Relaxed structures: LaCrO3

The crystal structure of LaCrO3 was changed from Pm-3m to P63/mmc or R-3c. The composition was held, and the atoms and the lattice relaxed within each structure's symmetry.

LaCrO3 (R-3c), spin-polarized, not the ground state, relaxed in PBE (VASP):
{"group": "R-3c", "cell": {"a": 5.585, "c": 13.31}, "sites": [["Cr", "6b", 0, 0, 0], ["La", "6a", 0, 0, 0.25], ["O", "18e", 0, 0.4296, 0.75]]}
